Relaxed structures: IrNi5Zn6

Films of IrNi5Zn6 with (010) faces were cut to different thicknesses. Each has the bulk's composition, and bare surfaces. Indices refer to the conventional cell of the ordered crystal (Cmmm). On the cubic axes of the simpler crystal in which Ni and Ir aren't told apart, (010) is of the type {110}. The in-plane lattice was held at the bulk's, and all atoms relaxed.

IrNi5Zn6 (Cmmm), relaxed in PBEsol:
{"group": "Cmmm", "cell": {"a": 4.068, "b": 12.2, "c": 5.726}, "sites": [["Ir", "2d", 0, 0, 0.5], ["Ni", "2a", 0, 0, 0], ["Ni", "4i", 0, 0.3321, 0], ["Ni", "4j", 0, 0.3353, 0.5], ["Zn", "4l", 0, 0.5, 0.2373], ["Zn", "8n", 0, 0.1705, 0.2464]]}

The (010) surface of IrNi5Zn6 (Cmmm), 6.1 Å film, relaxed in r2SCAN:
12
Lattice="5.7606 0 0 0 4.0733 0 0 0 17.1482" pbc="T T F"
Zn 1.408 2.037 6.44
Zn 4.353 2.037 6.44
Ni 0 0 6.614
Ni 2.88 0 6.685
Zn 1.362 0 8.574
Zn 4.399 0 8.574
Ni 0 2.037 8.574
Ir 2.88 2.037 8.574
Ni 0 0 10.534
Ni 2.88 0 10.463
Zn 1.408 2.037 10.708
Zn 4.353 2.037 10.708

The (010) surface of IrNi5Zn6 (Cmmm), 6.1 Å film, relaxed in PBEsol:
12
Lattice="5.7253 0 0 0 4.0678 0 0 0 17.1482" pbc="T T F"
Zn 1.4 2.034 6.434
Zn 4.326 2.034 6.434
Ni 0 0 6.612
Ni 2.863 0 6.696
Zn 1.349 0 8.574
Zn 4.377 0 8.574
Ni 0 2.034 8.574
Ir 2.863 2.034 8.574
Ni 0 0 10.536
Ni 2.863 0 10.452
Zn 1.4 2.034 10.715
Zn 4.326 2.034 10.715

The (010) surface of IrNi5Zn6 (Cmmm), 12.2 Å film, relaxed in r2SCAN:
24
Lattice="5.7606 0 0 0 4.0733 0 0 0 23.2328" pbc="T T F"
Zn 1.389 2.037 6.354
Zn 4.371 2.037 6.354
Ni 0 0 6.665
Ni 2.88 0 6.717
Ni 0 2.037 8.494
Ir 2.88 2.037 8.469
Zn 1.366 0 8.655
Zn 4.395 0 8.655
Ni 2.88 0 10.647
Zn 1.429 2.037 10.572
Zn 4.331 2.037 10.572
Ni 0 0 10.693
Ni 0 2.037 12.54
Ni 2.88 2.037 12.586
Zn 1.429 0 12.661
Zn 4.331 0 12.661
Zn 1.366 2.037 14.577
Zn 4.395 2.037 14.577
Ni 0 0 14.739
Ir 2.88 0 14.763
Ni 2.88 2.037 16.516
Ni 0 2.037 16.568
Zn 1.389 0 16.879
Zn 4.371 0 16.879

The (010) surface of IrNi5Zn6 (Cmmm), 12.2 Å film, relaxed in PBEsol:
24
Lattice="5.7253 0 0 0 4.0678 0 0 0 23.2328" pbc="T T F"
Zn 1.383 2.034 6.342
Zn 4.342 2.034 6.342
Ni 0 0 6.676
Ni 2.863 0 6.736
Ni 0 2.034 8.479
Ir 2.863 2.034 8.46
Zn 1.356 0 8.67
Zn 4.37 0 8.67
Zn 1.421 2.034 10.561
Zn 4.305 2.034 10.561
Ni 0 0 10.708
Ni 2.863 0 10.656
Ni 0 2.034 12.525
Ni 2.863 2.034 12.577
Zn 1.421 0 12.671
Zn 4.305 0 12.671
Zn 1.356 2.034 14.563
Zn 4.37 2.034 14.563
Ni 0 0 14.754
Ir 2.863 0 14.772
Ni 2.863 2.034 16.496
Ni 0 2.034 16.557
Zn 1.383 0 16.891
Zn 4.342 0 16.891

The (010) surface of IrNi5Zn6 (Cmmm), 18.3 Å film, relaxed in r2SCAN:
36
Lattice="5.7606 0 0 0 4.0733 0 0 0 29.3173" pbc="T T F"
Zn 1.392 2.037 6.352
Zn 4.368 2.037 6.352
Ni 0 0 6.644
Ni 2.88 0 6.696
Ni 0 2.037 8.499
Ir 2.88 2.037 8.476
Zn 1.368 0 8.625
Zn 4.393 0 8.625
Ni 0 0 10.649
Ni 2.88 0 10.612
Zn 1.43 2.037 10.585
Zn 4.331 2.037 10.585
Zn 1.42 0 12.593
Zn 4.341 0 12.593
Ni 0 2.037 12.584
Ni 2.88 2.037 12.626
Ni 0 0 14.659
Ir 2.88 0 14.659
Zn 1.367 2.037 14.659
Zn 4.393 2.037 14.659
Zn 1.42 0 16.725
Zn 4.341 0 16.725
Ni 0 2.037 16.733
Ni 2.88 2.037 16.692
Ni 0 0 18.669
Ni 2.88 0 18.705
Zn 1.43 2.037 18.732
Zn 4.331 2.037 18.732
Zn 1.368 0 20.692
Zn 4.393 0 20.692
Ni 0 2.037 20.819
Ir 2.88 2.037 20.842
Ni 2.88 0 22.622
Ni 0 0 22.673
Zn 1.392 2.037 22.966
Zn 4.368 2.037 22.966

The (010) surface of IrNi5Zn6 (Cmmm), 18.3 Å film, relaxed in PBEsol:
36
Lattice="5.7253 0 0 0 4.0678 0 0 0 29.3173" pbc="T T F"
Zn 1.385 2.034 6.349
Zn 4.34 2.034 6.349
Ni 0 0 6.656
Ni 2.863 0 6.718
Ni 0 2.034 8.497
Ir 2.863 2.034 8.477
Zn 1.357 0 8.639
Zn 4.368 0 8.639
Ni 2.863 0 10.617
Zn 1.422 2.034 10.588
Zn 4.304 2.034 10.588
Ni 0 0 10.658
Zn 1.411 0 12.596
Zn 4.314 0 12.596
Ni 0 2.034 12.583
Ni 2.863 2.034 12.633
Ni 0 0 14.659
Ir 2.863 0 14.659
Zn 1.356 2.034 14.659
Zn 4.369 2.034 14.659
Zn 1.411 0 16.721
Zn 4.314 0 16.721
Ni 0 2.034 16.735
Ni 2.863 2.034 16.684
Ni 0 0 18.659
Ni 2.863 0 18.701
Zn 1.422 2.034 18.729
Zn 4.304 2.034 18.729
Zn 1.357 0 20.678
Zn 4.368 0 20.678
Ni 0 2.034 20.82
Ir 2.863 2.034 20.84
Ni 2.863 0 22.599
Ni 0 0 22.661
Zn 1.385 2.034 22.968
Zn 4.34 2.034 22.968
